Relaxed structures: AuIn2Sn2Sb

One point defect at a time was put into AuIn2Sn2Sb: In vacancy; Sn interstitial. The perfect cell has 24 atoms. Its lattice was held, and the atoms relaxed.

AuIn2Sn2Sb (R-3m), relaxed in PBEsol:
{"group": "R-3m", "cell": {"a": 5.377, "c": 17.961}, "sites": [["Au", "3a", 0, 0, 0], ["In", "6c", 0, 0, 0.3302], ["Sb", "3b", 0, 0, 0.5], ["Sn", "6c", 0, 0, 0.1488]]}

A neutral In vacancy in AuIn2Sn2Sb (R-3m), 24-atom cell, relaxed in PBEsol:
23
Lattice="0 6.2088 5.987 -5.3769 -3.1044 5.987 5.3769 -3.1044 5.987" pbc="T T T"
Au -0.003 0.017 0.128
Sn -0.003 -0.001 2.764
Au -0.003 -2.869 5.929
In -2.846 -1.656 5.948
In 2.839 -1.656 5.948
Au -2.495 1.428 5.93
Au 2.489 1.428 5.93
In -0.003 3.307 5.953
In -0.003 0.006 6.069
Sn -0.003 -2.863 8.606
Sn -2.481 1.425 8.607
Sn 2.474 1.425 8.607
Sn -2.837 -1.642 9.234
Sn 2.83 -1.642 9.234
Sn -0.003 3.27 9.231
Sb -0.003 -0.005 9.729
In -0.003 -2.606 11.843
In -2.231 1.281 11.841
In 2.224 1.281 11.841
Sb -0.003 -2.871 14.868
Sb -2.488 1.429 14.863
Sb 2.481 1.429 14.863
Sn -0.003 -0.002 15.461
